Relaxed structures: Ca2MgAu4Ga3

One point defect at a time was put into Ca2MgAu4Ga3: Au-on-Ga antisite (4-fold site); Au vacancy (site 3 of 3). The perfect cell has 30 atoms. Its lattice was held, and the atoms relaxed.

A neutral Au-on-Ga antisite (4-fold site) in Ca2MgAu4Ga3 (P-4m2), 30-atom cell, relaxed in r2SCAN:
{"group": "C222", "cell": {"a": 6.169, "b": 18.506, "c": 10.89}, "sites": [["Au", "2b", 0, 0.5, 0], ["Au", "2c", 0, 0.5, 0.5], ["Au", "2d", 0, 0, 0.5], ["Au", "4h", 0, 0.1684, 0.5], ["Au", "4h", 0, 0.3304, 0.5], ["Au", "4k", 0.25, 0.25, 0.1366], ["Au", "8l", 0.2288, 0.0877, 0.8504], ["Ca", "4k", 0.25, 0.25, 0.7393], ["Ca", "8l", 0.2444, 0.4181, 0.2631], ["Ga", "4g", 0, 0.168, 0], ["Ga", "4k", 0.25, 0.25, 0.3668], ["Ga", "8l", 0.2491, 0.4155, 0.6234], ["Mg", "2a", 0, 0, 0], ["Mg", "4g", 0, 0.34, 0]]}

A neutral Au-on-Ga antisite (4-fold site) in Ca2MgAu4Ga3 (P-4m2), 30-atom cell, relaxed in PBEsol:
{"group": "C222", "cell": {"a": 6.122, "b": 18.367, "c": 10.872}, "sites": [["Au", "2b", 0, 0.5, 0], ["Au", "2c", 0, 0.5, 0.5], ["Au", "2d", 0, 0, 0.5], ["Au", "4h", 0, 0.1688, 0.5], ["Au", "4h", 0, 0.3303, 0.5], ["Au", "4k", 0.25, 0.25, 0.1369], ["Au", "8l", 0.2294, 0.0873, 0.85], ["Ca", "4k", 0.25, 0.25, 0.7396], ["Ca", "8l", 0.2438, 0.4183, 0.2629], ["Ga", "4g", 0, 0.1679, 0], ["Ga", "4k", 0.25, 0.25, 0.3659], ["Ga", "8l", 0.2495, 0.4153, 0.6237], ["Mg", "2a", 0, 0, 0], ["Mg", "4g", 0, 0.3404, 0]]}

A neutral Au vacancy (site 3 of 3) in Ca2MgAu4Ga3 (P-4m2), 30-atom cell, relaxed in r2SCAN:
29
Lattice="4.3619 4.3619 0 -4.3619 8.7238 0 0 0 10.8895" pbc="T T T"
Ga 2.092 6.521 0.052
Ga -2.092 10.927 0.052
Au -2.167 4.362 1.5
Au 2.181 4.362 1.546
Au -2.195 8.724 1.5
Ca 0 2.181 2.892
Ca -0.025 6.517 2.859
Ca 0.025 10.931 2.859
Ga -2.184 8.746 4.029
Ga 2.184 8.702 4.029
Ga 2.181 4.362 4.082
Au -2.181 6.543 5.428
Au 0 8.724 5.419
Au 0.013 0.045 5.48
Au 2.135 2.172 5.502
Au -0.013 4.317 5.48
Au 2.227 6.552 5.502
Ga 0.011 6.532 6.851
Ga -0.011 10.916 6.851
Ga 0 2.181 7.066
Ca 2.181 4.362 7.975
Ca -2.133 8.679 8.003
Ca 2.133 8.769 8.003
Au 0.021 6.408 9.373
Au -0.021 11.04 9.373
Mg -0.009 0.314 10.765
Mg 0.009 4.048 10.765
Ga -2.181 6.543 10.839
Mg 0 8.724 10.821

A neutral Au vacancy (site 3 of 3) in Ca2MgAu4Ga3 (P-4m2), 30-atom cell, relaxed in PBEsol:
29
Lattice="4.3291 4.3291 0 -4.3291 8.6581 0 0 0 10.8723" pbc="T T T"
Ga 2.062 6.468 0.043
Ga -2.061 10.848 0.043
Au -2.139 4.328 1.504
Au 2.165 4.329 1.547
Au -2.191 8.66 1.504
Ca 0 2.165 2.881
Ca -0.022 6.466 2.864
Ca 0.022 10.851 2.864
Ga 2.176 8.627 4.02
Ga -2.176 8.69 4.02
Ga 2.165 4.329 4.075
Au -2.165 6.494 5.403
Au 0 8.658 5.4
Au 0.009 0.069 5.49
Au 2.091 2.161 5.512
Au -0.009 4.26 5.49
Au 2.238 6.498 5.512
Ga 0.017 6.476 6.823
Ga -0.017 10.84 6.823
Ga 0 2.165 7.153
Ca 2.165 4.329 7.965
Ca -2.104 8.604 7.98
Ca 2.104 8.713 7.98
Au 0.009 6.367 9.335
Au -0.009 10.949 9.335
Mg -0.007 0.324 10.716
Mg 0.007 4.005 10.716
Ga -2.165 6.494 10.828
Mg 0 8.658 10.807
